Relaxed structures: Zn2GeO4

In Zn2GeO4, one Zn atom in 12 (site 1 of 2) was replaced by Al, Cu or In. All runs used one cell of 42 atoms, in which the atoms and the lattice relaxed.

Zn2GeO4 (R-3), relaxed in r2SCAN:
{"group": "R-3", "cell": {"a": 14.249, "c": 9.515}, "sites": [["Ge", "18f", 0.0197, 0.8053, 0.7498], ["O", "18f", 0.0027, 0.6748, 0.7486], ["O", "18f", 0.0843, 0.8755, 0.9037], ["O", "18f", 0.0878, 0.8772, 0.5976], ["O", "18f", 0.1016, 0.8874, 0.2501], ["Zn", "18f", 0.0215, 0.8098, 0.0843], ["Zn", "18f", 0.0244, 0.8091, 0.4172]]}

Zn2GeO4 (R-3), relaxed in PBEsol:
{"group": "R-3", "cell": {"a": 14.261, "c": 9.512}, "sites": [["Ge", "18f", 0.0199, 0.8054, 0.7498], ["O", "18f", 0.0023, 0.6741, 0.748], ["O", "18f", 0.085, 0.8757, 0.9046], ["O", "18f", 0.0882, 0.8778, 0.5968], ["O", "18f", 0.1012, 0.8871, 0.2498], ["Zn", "18f", 0.0216, 0.8097, 0.0843], ["Zn", "18f", 0.0248, 0.8095, 0.4171]]}

Al substituting for Zn (site 1 of 2) in Zn2GeO4 (R-3), 1 in 12, relaxed in r2SCAN:
42
Lattice="7.1131 4.0565 3.1637 -7.1552 4.1294 3.1639 0.042 -8.2021 3.1849" pbc="T T T"
O 2.232 -1.498 2.225
Ge 2.898 0.18 2.342
Ge -1.176 -2.582 2.396
O -2.266 -1.201 2.36
Ge -1.697 2.414 2.37
O 0.05 2.636 2.385
O -0.184 -2.536 3.844
O 2.283 0.918 3.814
O -2.2 1.539 3.814
Zn 4.253 3.816 3.943
Zn 1.217 -5.612 4
O 2.495 -4.152 3.969
Zn 1.774 -2.349 4.013
Zn -2.907 -0.293 3.955
O -4.902 0.071 3.97
Al -5.513 1.741 3.964
Zn 1.175 2.556 3.956
O 2.334 4.134 4.008
O -2.09 -6.634 4.082
O 6.971 1.547 4.086
O -4.824 5.125 4.066
O 4.779 -5.192 5.428
O -6.839 -1.495 5.435
O -2.352 -4.176 5.535
Zn -4.248 -3.808 5.535
Zn -1.166 -2.623 5.546
Zn 5.472 -1.776 5.536
O 4.888 0.08 5.491
Zn -1.712 2.328 5.533
Zn -1.248 5.578 5.527
Zn 2.949 0.296 5.553
O -2.519 4.112 5.567
O 2.001 6.562 5.56
O -2.406 -1.084 5.664
O 0.238 2.589 5.681
O 2.202 -1.537 5.762
O -0.065 -2.63 7.15
Ge -2.919 -0.25 7.129
O 2.388 1.305 7.132
O -2.275 1.391 7.128
Ge 1.22 2.628 7.133
Ge 1.686 -2.459 7.173

Al substituting for Zn (site 1 of 2) in Zn2GeO4 (R-3), 1 in 12, relaxed in PBEsol:
42
Lattice="7.1166 4.0643 3.1638 -7.1581 4.137 3.1628 0.0422 -8.2161 3.1826" pbc="T T T"
O 2.236 -1.5 2.234
Ge 2.903 0.191 2.346
Ge -1.176 -2.589 2.396
O -2.27 -1.198 2.36
Ge -1.704 2.418 2.37
O 0.053 2.638 2.384
O 2.278 0.933 3.823
O -2.215 1.541 3.823
O -0.178 -2.54 3.851
Zn 4.256 3.821 3.943
Zn 1.218 -5.621 3.998
O 2.491 -4.16 3.964
Zn 1.779 -2.357 4.005
Zn -2.904 -0.296 3.955
O -4.892 0.067 3.965
Al -5.504 1.743 3.962
Zn 1.171 2.567 3.955
O 2.339 4.134 4.002
O -2.105 -6.647 4.072
O 6.979 1.549 4.077
O -4.831 5.14 4.059
O 4.784 -5.21 5.436
O -6.851 -1.491 5.442
O -2.354 -4.173 5.533
Zn -4.249 -3.815 5.535
Zn -1.162 -2.63 5.543
Zn 5.469 -1.776 5.536
O 4.88 0.076 5.49
Zn -1.719 2.332 5.534
Zn -1.24 5.587 5.526
Zn 2.946 0.302 5.551
O -2.507 4.121 5.571
O 2.013 6.584 5.555
O 2.207 -1.534 5.741
O -2.397 -1.091 5.655
O 0.229 2.593 5.671
O -0.067 -2.632 7.145
Ge -2.917 -0.254 7.128
O 2.385 1.296 7.133
O -2.27 1.397 7.129
Ge 1.216 2.631 7.132
Ge 1.694 -2.461 7.161

Cu substituting for Zn (site 1 of 2) in Zn2GeO4 (R-3), 1 in 12, spin-polarized, relaxed in r2SCAN:
42
Lattice="7.0919 4.1692 3.1476 -7.1044 4.1235 3.2353 -0.046 -8.2266 3.1057" pbc="T T T"
Ge -1.244 -2.675 2.398
O -2.299 -1.263 2.368
O 2.11 -1.262 2.352
Ge 2.877 0.328 2.363
Ge -1.689 2.416 2.376
O 0.058 2.661 2.36
O 2.424 -4.077 3.818
O -4.852 -0.085 3.801
O 2.37 1.171 3.818
O -2.152 1.52 3.82
Zn 1.142 -5.535 3.897
O -0.273 -2.618 3.86
Zn -2.9 -0.304 3.936
Zn 1.159 2.727 3.948
Zn 4.242 3.89 3.944
O 2.342 4.264 3.894
O -2.146 -6.69 4.023
Zn 1.667 -2.279 3.961
O 6.848 1.493 4.108
Cu -5.377 1.683 4.132
O -4.715 5.261 4.127
O 4.69 -5.137 5.344
O -6.864 -1.498 5.409
Zn 5.385 -1.72 5.453
Zn 2.843 0.364 5.536
Zn -1.762 2.386 5.521
O 2.166 6.702 5.498
O -2.4 -4.193 5.552
Zn -4.318 -3.855 5.559
Zn -1.226 -2.643 5.569
O 4.769 0.114 5.558
O 0.187 2.624 5.638
O -2.494 4.186 5.618
Zn -1.182 5.635 5.628
O 2.066 -1.444 5.676
O -2.41 -1.055 5.667
Ge 1.637 -2.344 7.135
Ge -2.946 -0.21 7.114
O 2.264 1.314 7.122
O -2.282 1.424 7.121
Ge 1.171 2.691 7.086
O -0.113 -2.58 7.154

Cu substituting for Zn (site 1 of 2) in Zn2GeO4 (R-3), 1 in 12, spin-polarized, relaxed in PBEsol:
42
Lattice="7.1007 4.1738 3.1403 -7.1112 4.1173 3.2372 -0.0543 -8.2275 3.1062" pbc="T T T"
O 2.103 -1.263 2.343
Ge -1.248 -2.683 2.404
O -2.307 -1.26 2.369
Ge 2.88 0.333 2.362
Ge -1.693 2.411 2.374
O -4.906 2.532 2.359
O 0.063 2.658 2.354
O 2.413 -4.074 3.815
O -4.859 -0.078 3.791
O 2.369 1.181 3.823
O -2.146 1.504 3.824
Zn 1.136 -5.532 3.896
O -0.269 -2.62 3.87
Zn 1.668 -2.275 3.95
Zn -2.913 -0.307 3.936
Zn 1.152 2.73 3.946
Zn 4.244 3.887 3.937
O 2.345 4.255 3.88
O -2.165 -6.699 4.015
O 6.859 1.478 4.097
Cu -5.397 1.689 4.12
O -4.713 5.268 4.118
O 4.69 -5.147 5.348
Zn 5.383 -1.72 5.447
O -6.887 -1.499 5.419
Zn 2.839 0.371 5.533
Zn -1.772 2.374 5.517
O -2.406 -4.186 5.562
Zn -4.322 -3.853 5.561
Zn -1.224 -2.646 5.57
O 4.761 0.11 5.564
O 0.175 2.623 5.625
O -2.489 4.176 5.625
Zn -1.18 5.623 5.625
O 2.063 -1.435 5.661
O -2.417 -1.067 5.657
Ge 1.642 -2.341 7.13
Ge -2.956 -0.222 7.113
O 2.265 1.316 7.12
O -2.286 1.421 7.12
Ge 1.162 2.699 7.081
O -0.12 -2.572 7.157

In substituting for Zn (site 1 of 2) in Zn2GeO4 (R-3), 1 in 12, relaxed in r2SCAN:
42
Lattice="7.1123 4.1375 3.2187 -7.1302 4.1925 3.1876 0.0386 -8.3201 3.1903" pbc="T T T"
Ge -1.24 -2.676 2.398
O -2.274 -1.245 2.381
Ge 2.94 0.317 2.443
Ge -1.707 2.446 2.403
O 0.052 2.622 2.427
O 2.279 -1.341 2.527
O -0.235 -2.633 3.846
O 2.415 1.171 3.884
O -2.303 1.603 3.858
Zn 1.207 -5.713 4.012
O 2.485 -4.229 3.951
Zn -2.783 -0.338 4.006
O -4.764 -0.194 3.956
In -5.314 1.784 4.017
Zn 1.168 2.71 4.017
Zn 4.254 3.888 4.026
O 2.339 4.277 4.007
O -2.084 -6.739 4.121
Zn 1.723 -2.438 4.052
O 6.839 1.533 4.129
O -4.787 5.207 4.129
O 2.116 6.812 5.404
O 4.768 -5.206 5.48
O -6.834 -1.551 5.462
O -2.307 -4.236 5.596
Zn -4.191 -3.806 5.576
Zn -1.149 -2.671 5.59
Zn 5.442 -1.798 5.603
O 4.828 0.056 5.603
Zn 2.891 0.296 5.576
Zn -1.746 2.422 5.593
O -2.457 4.247 5.596
Zn -1.217 5.739 5.568
O 2.178 -1.545 5.708
O -2.331 -1.08 5.748
O 0.223 2.608 5.738
Ge 1.706 -2.424 7.148
O -0.043 -2.638 7.185
Ge -2.892 -0.22 7.188
O 2.283 1.186 7.189
O -2.255 1.428 7.191
Ge 1.212 2.579 7.196

In substituting for Zn (site 1 of 2) in Zn2GeO4 (R-3), 1 in 12, relaxed in PBEsol:
42
Lattice="7.1068 4.1386 3.2173 -7.1296 4.2043 3.1835 0.0454 -8.3346 3.1897" pbc="T T T"
Ge -1.223 -2.679 2.395
O -2.255 -1.233 2.376
Ge 2.939 0.323 2.441
Ge -1.723 2.454 2.401
O 0.047 2.617 2.426
O 2.281 -1.348 2.524
O 2.48 -4.238 3.942
O -0.218 -2.637 3.854
O -4.748 -0.202 3.946
O 2.402 1.174 3.891
O -2.338 1.608 3.864
Zn 1.205 -5.721 4.013
Zn 1.737 -2.444 4.049
Zn -2.772 -0.344 4.003
In -5.285 1.777 4.012
Zn 1.156 2.713 4.015
Zn 4.252 3.888 4.023
O 2.337 4.268 4.004
O -2.099 -6.749 4.11
O 6.857 1.525 4.117
O -4.795 5.23 4.117
O 2.123 6.825 5.407
O 4.773 -5.231 5.486
O -6.843 -1.54 5.469
O -2.306 -4.229 5.594
Zn -4.189 -3.806 5.575
Zn -1.137 -2.676 5.586
Zn 5.43 -1.798 5.603
O 4.821 0.055 5.599
Zn 2.888 0.301 5.574
Zn -1.762 2.426 5.59
O -2.449 4.256 5.593
Zn -1.211 5.748 5.566
O 2.195 -1.546 5.697
O -2.313 -1.084 5.737
O 0.206 2.607 5.726
Ge 1.719 -2.434 7.143
O -0.04 -2.644 7.181
Ge -2.886 -0.224 7.184
O 2.27 1.172 7.188
O -2.253 1.436 7.19
Ge 1.199 2.578 7.191
